In3AlSb2P2 (Amm2)

In3AlSb2P2 was modelled from Ga3AlP4 (Amm2; itself made from GaP by substitution) by replacing Ga by In, then making a 1 + 1 superlattice of P and As (001) planes, then replacing As by Sb.

Method
The geometry is from PBE (our DFT code, 420 eV cutoff) under symmetry constraints. Single-point runs followed with the hybrid r2SCANh (our DFT code). Values from the machine-learned potential PET-OMat-S+D3(BJ) follow a separate relaxation.

Computing times, on virtual CPUs of a shared Intel Xeon (Granite Rapids) server
Method | k-points | One run
PBE (our DFT code) | 6×4×4 | 95 s on 1 CPU
r2SCAN (VASP) | 6×4×4 | not given
r2SCANh (our DFT code) | 4×2×2 | 6.4 min on 1 CPU
PET-OMat-S+D3(BJ) | n/a | under 1 s on 1 CPU
One run is the wall time to compute the 8-atom cell from scratch, at fixed geometry with those k-points, plus any analysis of its bands, orbitals and charges, which differs between methods.

The formation energy's elemental references include orthorhombic P.

Structure
data_In3AlSb2P2
_symmetry_space_group_name_H-M 'Amm2'
_symmetry_Int_Tables_number 38
_cell_length_a 4.391
_cell_length_b 8.685
_cell_length_c 12.409
_cell_angle_alpha 90
_cell_angle_beta 90
_cell_angle_gamma 90
loop_
_atom_site_label
_atom_site_fract_x
_atom_site_fract_y
_atom_site_fract_z
Al1 0 0 0.0131
Sb1 0.5 0 0.3757
P1 0 0.2384 0.1202
Sb2 0.5 0 0.8852
In1 0.5 0.251 0.2365
In2 0 0 0.5127

Stability
At 0 K, PBE finds no imaginary vibration at the zone centre.

Properties
Property | Method and value
Band gap (eV) | PBE gives 0.00, r2SCANh gives 0.67
Formation energy (eV/atom) | PBE gives −0.167, PET-OMat-S+D3(BJ) gives −0.100
Volume per atom (Å³) | PBE gives 29.58, PET-OMat-S+D3(BJ) gives 28.52
Bulk modulus (GPa) | PBE gives 49, PET-OMat-S+D3(BJ) gives 54
Highest TO phonon at Γ (cm⁻¹) | PBE gives 339, PET-OMat-S+D3(BJ) gives 363

It has no band gap in PBE.